Relaxed structures: GaAlSb2

One point defect at a time was put into strained GaAlSb2: Ga-on-Al antisite; Al-on-Ga antisite. The perfect cell has 32 atoms. Its lattice was held, and the atoms relaxed.

GaAlSb2 (Cm), under -1.5% of biaxial strain in the (11-20) plane, relaxed in PBE (VASP):
{"group": "Cm", "cell": {"a": 7.487, "b": 4.431, "c": 7.114, "beta": 90.0}, "sites": [["Al", "2a", 0.4989, 0.5, 0.5012], ["Ga", "2a", 0.3346, 0, 0.0002], ["Sb", "2a", 0.335, 0, 0.6244], ["Sb", "2a", 0.4983, 0.5, 0.1244]]}

A neutral Ga-on-Al antisite in GaAlSb2 (Cm), under -1.5% of biaxial strain in the (11-20) plane, 32-atom cell, relaxed in PBE (VASP):
32
Lattice="-7.1138 7.4873 0 -7.1138 -7.4873 0 7.1138 0 8.8628" pbc="T T T"
Ga -7.115 -4.986 0
Sb -13.341 -0.014 0
Al -10.661 -0.01 0
Sb -6.229 -0.014 0
Ga -3.556 -0.002 0
Sb -9.783 2.507 0
Ga -7.109 2.505 0
Sb -2.673 2.507 0
Sb -6.229 -3.76 2.214
Al -3.549 -3.75 2.212
Sb -9.782 -1.236 2.216
Ga -7.108 -1.241 2.217
Sb -2.674 -1.231 2.208
Ga -0.002 -1.238 2.213
Sb -6.23 3.731 2.217
Al -3.55 3.734 2.217
Sb -2.671 -4.976 4.429
Sb -6.229 -0.014 4.433
Al -3.549 -0.007 4.43
Sb 0.885 -0.014 4.43
Ga -7.112 2.504 4.431
Sb -2.671 2.511 4.434
Ga 0.002 2.504 4.432
Al -3.549 7.48 4.433
Al -3.55 -3.754 6.646
Sb 0.885 -3.76 6.648
Ga -7.116 -1.238 6.65
Sb -2.668 -1.236 6.647
Ga 0.006 -1.241 6.646
Sb 0.884 3.731 6.646
Al -3.549 3.737 6.651
Sb -2.674 6.256 6.654

A neutral Al-on-Ga antisite in GaAlSb2 (Cm), under -1.5% of biaxial strain in the (11-20) plane, 32-atom cell, relaxed in PBE (VASP):
32
Lattice="-7.1138 7.4873 0 -7.1138 -7.4873 0 7.1138 0 8.8628" pbc="T T T"
Sb -6.229 -0.021 0.001
Al -3.55 -0.001 0
Sb -9.786 2.516 0.001
Ga -7.113 2.494 0
Sb -2.672 2.515 -0.001
Sb -6.229 -3.764 2.216
Al -3.55 -3.744 2.216
Sb -9.789 -1.228 2.216
Ga -7.116 -1.248 2.216
Sb -2.674 -1.227 2.216
Al 0.003 -1.244 2.216
Sb -6.226 3.72 2.216
Al -3.548 3.74 2.216
Sb -2.672 -4.971 4.431
Al -10.662 0 4.433
Sb -6.229 -0.021 4.431
Al -3.55 -0.001 4.432
Sb 0.887 -0.018 4.438
Ga -7.113 2.494 4.432
Sb -2.672 2.515 4.432
Ga 0.001 2.499 4.434
Sb 0.887 -3.762 6.646
Al -3.547 -3.745 6.647
Ga -7.113 -1.248 6.643
Sb -2.672 -1.228 6.647
Al -3.547 3.743 6.647
Sb 0.887 3.725 6.648
Sb -2.672 6.26 6.647
Ga 0.001 -1.248 6.651
Ga 0.001 -4.988 8.86
Sb -6.227 -0.018 8.856
Al -3.548 0 8.861
